Relaxed structures: HgS

Shear strain was applied to HgS between [110] and [001]. The strain is the decrease of the right angle between them, in hundredths of a radian. Only the atoms relaxed in the strained cells.

HgS (F-43m), relaxed in rMS-RPBEl (VASP):
{"group": "F-43m", "cell": {"a": 5.983}, "sites": [["Hg", "4a", 0, 0, 0], ["S", "4c", 0.25, 0.25, 0.25]]}

HgS (F-43m), +1.2% shear strain between [110] and [001], relaxed in PBEsol (VASP):
{"group": "Cm", "cell": {"a": 7.172, "b": 4.164, "c": 4.164, "beta": 124.81}, "sites": [["Hg", "2a", 0.5, 0.5, 0.9977], ["S", "2a", 0.25, 0.5, 0.2523]]}

HgS (F-43m), +1.2% shear strain between [110] and [001], relaxed in rMS-RPBEl (VASP):
{"group": "Cm", "cell": {"a": 7.286, "b": 4.231, "c": 4.231, "beta": 124.81}, "sites": [["Hg", "2a", 0.5, 0.5, 0.9978], ["S", "2a", 0.25, 0.5, 0.2522]]}

HgS (F-43m), +2.4% shear strain between [110] and [001], relaxed in PBEsol (VASP):
{"group": "Cm", "cell": {"a": 7.131, "b": 4.164, "c": 4.165, "beta": 124.35}, "sites": [["Hg", "2a", 0, 0, 0.9954], ["S", "2a", 0.25, 0.5, 0.2546]]}

HgS (F-43m), +2.4% shear strain between [110] and [001], relaxed in LDA (Quantum ESPRESSO):
{"group": "Cm", "cell": {"a": 7.049, "b": 4.116, "c": 4.117, "beta": 124.35}, "sites": [["Hg", "2a", 0, 0, 0.9951], ["S", "2a", 0.25, 0.5, 0.2549]]}

HgS (F-43m), +2.4% shear strain between [110] and [001], relaxed in r2SCAN (VASP):
{"group": "Cm", "cell": {"a": 7.191, "b": 4.199, "c": 4.199, "beta": 124.35}, "sites": [["Hg", "2a", 0, 0, 0.0048], ["S", "2a", 0.25, 0, 0.7452]]}

HgS (F-43m), +2.4% shear strain between [110] and [001], relaxed in rMS-RPBEl (VASP):
{"group": "Cm", "cell": {"a": 7.245, "b": 4.231, "c": 4.231, "beta": 124.35}, "sites": [["Hg", "2a", 0.5, 0.5, 0.9955], ["S", "2a", 0.25, 0.5, 0.2545]]}

HgS (F-43m), +3.6% shear strain between [110] and [001], relaxed in PBEsol (VASP):
{"group": "Cm", "cell": {"a": 7.091, "b": 4.164, "c": 4.165, "beta": 123.88}, "sites": [["Hg", "2a", 0, 0, 0.9931], ["S", "2a", 0.25, 0.5, 0.2569]]}

HgS (F-43m), +3.6% shear strain between [110] and [001], relaxed in LDA (Quantum ESPRESSO):
{"group": "Cm", "cell": {"a": 7.009, "b": 4.116, "c": 4.117, "beta": 123.88}, "sites": [["Hg", "2a", 0, 0, 0.9926], ["S", "2a", 0.25, 0.5, 0.2574]]}

HgS (F-43m), +3.6% shear strain between [110] and [001], relaxed in r2SCAN (VASP):
{"group": "Cm", "cell": {"a": 7.15, "b": 4.199, "c": 4.2, "beta": 123.88}, "sites": [["Hg", "2a", 0.5, 0.5, 0.0072], ["S", "2a", 0.25, 0, 0.7428]]}

HgS (F-43m), +3.6% shear strain between [110] and [001], relaxed in rMS-RPBEl (VASP):
{"group": "Cm", "cell": {"a": 7.203, "b": 4.231, "c": 4.231, "beta": 123.88}, "sites": [["Hg", "2a", 0.5, 0.5, 0.9933], ["S", "2a", 0.25, 0.5, 0.2567]]}
